Relaxed structures: CuSbTe

In CuSbTe, one Te atom in 8 was replaced by S, Se or I. All runs used one cell of 24 atoms, in which the atoms and the lattice relaxed.

CuSbTe (P213), relaxed in r2SCAN:
{"group": "P2_13", "cell": {"a": 6.549}, "sites": [["Cu", "4a", 0.0019, 0.0019, 0.0019], ["Sb", "4a", 0.1278, 0.8722, 0.3722], ["Te", "4a", 0.1251, 0.6251, 0.8749]]}

CuSbTe (P213), relaxed in PBEsol:
{"group": "P2_13", "cell": {"a": 6.448}, "sites": [["Cu", "4a", 0.0004, 0.5004, 0.9996], ["Sb", "4a", 0.1328, 0.1328, 0.1328], ["Te", "4a", 0.128, 0.372, 0.628]]}

S substituting for Te in CuSbTe (P213), 1 in 8, relaxed in r2SCAN:
{"group": "R3", "cell": {"a": 9.205, "c": 22.5}, "sites": [["Cu", "3a", 0, 0, 0.4999], ["Cu", "3a", 0, 0, 0.9995], ["Cu", "9b", 0.0188, 0.5088, 0.4987], ["Cu", "9b", 0.1656, 0.3365, 0.334], ["S", "3a", 0, 0, 0.8069], ["Sb", "3a", 0, 0, 0.1832], ["Sb", "3a", 0, 0, 0.6952], ["Sb", "9b", 0.0033, 0.2496, 0.9371], ["Sb", "9b", 0.0075, 0.2543, 0.4387], ["Te", "3a", 0, 0, 0.3119], ["Te", "9b", 0.0009, 0.7503, 0.0635], ["Te", "9b", 0.0825, 0.6677, 0.2291]]}

S substituting for Te in CuSbTe (P213), 1 in 8, relaxed in PBEsol:
{"group": "R3", "cell": {"a": 9.042, "c": 22.26}, "sites": [["Cu", "3a", 0, 0, 0.0007], ["Cu", "3a", 0, 0, 0.5016], ["Cu", "9b", 0.0276, 0.5152, 0.4982], ["Cu", "9b", 0.1671, 0.3353, 0.3336], ["S", "3a", 0, 0, 0.808], ["Sb", "3a", 0, 0, 0.1794], ["Sb", "3a", 0, 0, 0.6925], ["Sb", "9b", 0.0099, 0.2532, 0.9379], ["Sb", "9b", 0.0137, 0.2563, 0.4396], ["Te", "3a", 0, 0, 0.3132], ["Te", "9b", 0.0839, 0.6724, 0.2288], ["Te", "9b", 0.0848, 0.6696, 0.7301]]}

Se substituting for Te in CuSbTe (P213), 1 in 8, relaxed in r2SCAN:
{"group": "R3", "cell": {"a": 9.228, "c": 22.563}, "sites": [["Cu", "3a", 0, 0, 0.4993], ["Cu", "3a", 0, 0, 0.9992], ["Cu", "9b", 0.0083, 0.503, 0.4996], ["Cu", "9b", 0.1659, 0.3361, 0.3338], ["Sb", "3a", 0, 0, 0.1846], ["Sb", "3a", 0, 0, 0.692], ["Sb", "9b", 0.0034, 0.2506, 0.9373], ["Sb", "9b", 0.0061, 0.2539, 0.4383], ["Se", "3a", 0, 0, 0.8096], ["Te", "3a", 0, 0, 0.3123], ["Te", "9b", 0.0005, 0.7503, 0.0631], ["Te", "9b", 0.0829, 0.6671, 0.229]]}

Se substituting for Te in CuSbTe (P213), 1 in 8, relaxed in PBEsol:
{"group": "R3", "cell": {"a": 9.071, "c": 22.293}, "sites": [["Cu", "3a", 0, 0, 0.0004], ["Cu", "3a", 0, 0, 0.5007], ["Cu", "9b", 0.0128, 0.5076, 0.4992], ["Cu", "9b", 0.1671, 0.3346, 0.3333], ["Sb", "3a", 0, 0, 0.1814], ["Sb", "3a", 0, 0, 0.6894], ["Sb", "9b", 0.01, 0.2538, 0.9381], ["Sb", "9b", 0.0128, 0.2568, 0.4391], ["Se", "3a", 0, 0, 0.8109], ["Te", "3a", 0, 0, 0.3135], ["Te", "9b", 0.0848, 0.6697, 0.7294], ["Te", "9b", 0.0848, 0.6714, 0.2287]]}

I substituting for Te in CuSbTe (P213), 1 in 8, relaxed in r2SCAN:
{"group": "R3", "cell": {"a": 9.332, "c": 22.564}, "sites": [["Cu", "3a", 0, 0, 0.4989], ["Cu", "3a", 0, 0, 0.9998], ["Cu", "9b", 0.0014, 0.4972, 0.0008], ["Cu", "9b", 0.1683, 0.345, 0.8342], ["I", "3a", 0, 0, 0.8112], ["Sb", "3a", 0, 0, 0.1872], ["Sb", "3a", 0, 0, 0.6737], ["Sb", "9b", 0.0012, 0.2497, 0.4385], ["Sb", "9b", 0.0056, 0.2526, 0.9388], ["Te", "3a", 0, 0, 0.3129], ["Te", "9b", 0.0027, 0.7522, 0.5634], ["Te", "9b", 0.082, 0.6669, 0.7298]]}

I substituting for Te in CuSbTe (P213), 1 in 8, relaxed in PBEsol:
{"group": "R3", "cell": {"a": 9.178, "c": 22.234}, "sites": [["Cu", "3a", 0, 0, 0.0012], ["Cu", "3a", 0, 0, 0.5003], ["Cu", "9b", 0.0025, 0.5004, 0.0005], ["Cu", "9b", 0.1677, 0.3397, 0.8337], ["I", "3a", 0, 0, 0.8136], ["Sb", "3a", 0, 0, 0.1842], ["Sb", "3a", 0, 0, 0.6718], ["Sb", "9b", 0.0073, 0.2527, 0.4394], ["Sb", "9b", 0.0108, 0.2554, 0.94], ["Te", "3a", 0, 0, 0.3137], ["Te", "9b", 0.0837, 0.6707, 0.7291], ["Te", "9b", 0.0839, 0.669, 0.229]]}
